Relaxed structures: Ga3BN2P2

In Ga3BN2P2, every Ga atom was replaced by Al or In. Each began in the structure of Ga3BN2P2, and the atoms and the lattice relaxed within its symmetry.

Ga3BN2P2 (Pm), relaxed in r2SCAN (VASP):
{"group": "Pm", "cell": {"a": 5.542, "b": 3.329, "c": 5.896, "beta": 90.09}, "sites": [["B", "1a", 0.0431, 0, 0.8328], ["Ga", "1a", 0.4674, 0, 0.1625], ["Ga", "1b", 0.0322, 0.5, 0.3365], ["Ga", "1b", 0.4631, 0.5, 0.6737], ["N", "1a", 0.3297, 0, 0.8344], ["N", "1b", 0.3845, 0.5, 0.3379], ["P", "1a", 0.885, 0, 0.1269], ["P", "1b", 0.8951, 0.5, 0.6953]]}

Ga3BN2P2 (Pm), relaxed in PBEsol (Quantum ESPRESSO):
{"group": "Pm", "cell": {"a": 5.534, "b": 3.312, "c": 5.89, "beta": 90.14}, "sites": [["B", "1a", 0.0442, 0, 0.8322], ["Ga", "1a", 0.4662, 0, 0.162], ["Ga", "1b", 0.0328, 0.5, 0.3375], ["Ga", "1b", 0.4626, 0.5, 0.6741], ["N", "1a", 0.3295, 0, 0.8344], ["N", "1b", 0.3854, 0.5, 0.3383], ["P", "1a", 0.8842, 0, 0.1248], ["P", "1b", 0.895, 0.5, 0.6966]]}

Ga3BN2P2 (Pm), relaxed in N12 (VASP):
{"group": "Pm", "cell": {"a": 5.49, "b": 3.303, "c": 5.863, "beta": 90.12}, "sites": [["B", "1a", 0.045, 0, 0.8325], ["Ga", "1a", 0.466, 0, 0.1624], ["Ga", "1b", 0.0333, 0.5, 0.3372], ["Ga", "1b", 0.4625, 0.5, 0.674], ["N", "1a", 0.3284, 0, 0.8341], ["N", "1b", 0.3856, 0.5, 0.3382], ["P", "1a", 0.8844, 0, 0.1249], ["P", "1b", 0.8948, 0.5, 0.6967]]}

Ga3BN2P2 (Pm), relaxed in revM06 (VASP):
{"group": "Pm", "cell": {"a": 5.528, "b": 3.322, "c": 5.875, "beta": 90.16}, "sites": [["B", "1a", 0.0446, 0, 0.8321], ["Ga", "1a", 0.4672, 0, 0.1634], ["Ga", "1b", 0.0329, 0.5, 0.3358], ["Ga", "1b", 0.4617, 0.5, 0.674], ["N", "1a", 0.3291, 0, 0.8346], ["N", "1b", 0.3851, 0.5, 0.3384], ["P", "1a", 0.8848, 0, 0.1258], ["P", "1b", 0.8946, 0.5, 0.696]]}

Al3BN2P2 (Pm), relaxed in r2SCAN (VASP):
{"group": "Pm", "cell": {"a": 5.46, "b": 3.288, "c": 5.845, "beta": 90.19}, "sites": [["Al", "1a", 0.4561, 0, 0.1642], ["Al", "1b", 0.0421, 0.5, 0.3357], ["Al", "1b", 0.4503, 0.5, 0.673], ["B", "1a", 0.0466, 0, 0.8321], ["N", "1a", 0.3414, 0, 0.8352], ["N", "1b", 0.3857, 0.5, 0.3385], ["P", "1a", 0.8836, 0, 0.1277], ["P", "1b", 0.8943, 0.5, 0.6936]]}

Al3BN2P2 (Pm), relaxed in PBEsol (Quantum ESPRESSO):
{"group": "Pm", "cell": {"a": 5.453, "b": 3.281, "c": 5.852, "beta": 90.28}, "sites": [["Al", "1a", 0.4548, 0, 0.164], ["Al", "1b", 0.0415, 0.5, 0.3364], ["Al", "1b", 0.4502, 0.5, 0.6733], ["B", "1a", 0.0482, 0, 0.8314], ["N", "1a", 0.3404, 0, 0.8354], ["N", "1b", 0.3873, 0.5, 0.3392], ["P", "1a", 0.8832, 0, 0.1249], ["P", "1b", 0.8945, 0.5, 0.6953]]}

Al3BN2P2 (Pm), relaxed in N12 (VASP):
{"group": "Pm", "cell": {"a": 5.375, "b": 3.251, "c": 5.795, "beta": 90.26}, "sites": [["Al", "1a", 0.4527, 0, 0.1647], ["Al", "1b", 0.0427, 0.5, 0.3363], ["Al", "1b", 0.4486, 0.5, 0.6734], ["B", "1a", 0.0494, 0, 0.8312], ["N", "1a", 0.3413, 0, 0.8351], ["N", "1b", 0.3885, 0.5, 0.3394], ["P", "1a", 0.8828, 0, 0.1255], ["P", "1b", 0.8939, 0.5, 0.6943]]}

Al3BN2P2 (Pm), relaxed in revM06 (VASP):
{"group": "Pm", "cell": {"a": 5.442, "b": 3.268, "c": 5.814, "beta": 90.24}, "sites": [["Al", "1a", 0.4555, 0, 0.1643], ["Al", "1b", 0.0425, 0.5, 0.3358], ["Al", "1b", 0.4492, 0.5, 0.6733], ["B", "1a", 0.0489, 0, 0.8317], ["N", "1a", 0.3411, 0, 0.8354], ["N", "1b", 0.3858, 0.5, 0.3388], ["P", "1a", 0.883, 0, 0.1267], ["P", "1b", 0.8939, 0.5, 0.694]]}

In3BN2P2 (Pm), relaxed in r2SCAN (VASP):
{"group": "Pm", "cell": {"a": 5.886, "b": 3.556, "c": 6.44, "beta": 90.27}, "sites": [["B", "1a", 0.0506, 0, 0.8352], ["In", "1a", 0.467, 0, 0.1586], ["In", "1b", 0.0205, 0.5, 0.3402], ["In", "1b", 0.4645, 0.5, 0.6761], ["N", "1a", 0.3112, 0, 0.8354], ["N", "1b", 0.3898, 0.5, 0.3416], ["P", "1a", 0.8912, 0, 0.1046], ["P", "1b", 0.9053, 0.5, 0.7082]]}

In3BN2P2 (Pm), relaxed in PBEsol (Quantum ESPRESSO):
{"group": "Pm", "cell": {"a": 5.878, "b": 3.523, "c": 6.427, "beta": 90.42}, "sites": [["B", "1a", 0.0505, 0, 0.8337], ["In", "1a", 0.4663, 0, 0.1581], ["In", "1b", 0.021, 0.5, 0.3412], ["In", "1b", 0.4657, 0.5, 0.677], ["N", "1a", 0.311, 0, 0.8355], ["N", "1b", 0.3901, 0.5, 0.3428], ["P", "1a", 0.8897, 0, 0.1019], ["P", "1b", 0.9057, 0.5, 0.7099]]}

In3BN2P2 (Pm), relaxed in N12 (VASP):
{"group": "Pm", "cell": {"a": 5.828, "b": 3.525, "c": 6.391, "beta": 90.32}, "sites": [["B", "1a", 0.0522, 0, 0.8344], ["In", "1a", 0.467, 0, 0.1587], ["In", "1b", 0.019, 0.5, 0.341], ["In", "1b", 0.4657, 0.5, 0.676], ["N", "1a", 0.3108, 0, 0.8349], ["N", "1b", 0.3894, 0.5, 0.3416], ["P", "1a", 0.8905, 0, 0.1034], ["P", "1b", 0.9054, 0.5, 0.7099]]}

In3BN2P2 (Pm), held on the lattice of Ga3BN2P2, relaxed in r2SCAN (VASP):
{"group": "Pm", "cell": {"a": 5.54, "b": 3.331, "c": 5.894, "beta": 90.09}, "sites": [["B", "1a", 0.0472, 0, 0.8267], ["In", "1a", 0.4658, 0, 0.1561], ["In", "1b", 0.0165, 0.5, 0.3435], ["In", "1b", 0.4773, 0.5, 0.6809], ["N", "1a", 0.3141, 0, 0.8297], ["N", "1b", 0.391, 0.5, 0.3444], ["P", "1a", 0.8847, 0, 0.1018], ["P", "1b", 0.9034, 0.5, 0.717]]}

In3BN2P2 (Pm), held on the lattice of Ga3BN2P2, relaxed in PBEsol (Quantum ESPRESSO):
{"group": "Pm", "cell": {"a": 5.535, "b": 3.311, "c": 5.891, "beta": 90.13}, "sites": [["B", "1a", 0.0483, 0, 0.8252], ["In", "1a", 0.4648, 0, 0.1557], ["In", "1b", 0.016, 0.5, 0.3445], ["In", "1b", 0.4786, 0.5, 0.6813], ["N", "1a", 0.3145, 0, 0.8296], ["N", "1b", 0.3908, 0.5, 0.3456], ["P", "1a", 0.8833, 0, 0.0991], ["P", "1b", 0.9037, 0.5, 0.719]]}

In3BN2P2 (Pm), held on the lattice of Ga3BN2P2, relaxed in N12 (VASP):
{"group": "Pm", "cell": {"a": 5.49, "b": 3.304, "c": 5.862, "beta": 90.11}, "sites": [["B", "1a", 0.0508, 0, 0.8248], ["In", "1a", 0.4637, 0, 0.1576], ["In", "1b", 0.013, 0.5, 0.3433], ["In", "1b", 0.4789, 0.5, 0.6817], ["N", "1a", 0.3159, 0, 0.8301], ["N", "1b", 0.3896, 0.5, 0.3463], ["P", "1a", 0.883, 0, 0.0973], ["P", "1b", 0.9052, 0.5, 0.7189]]}
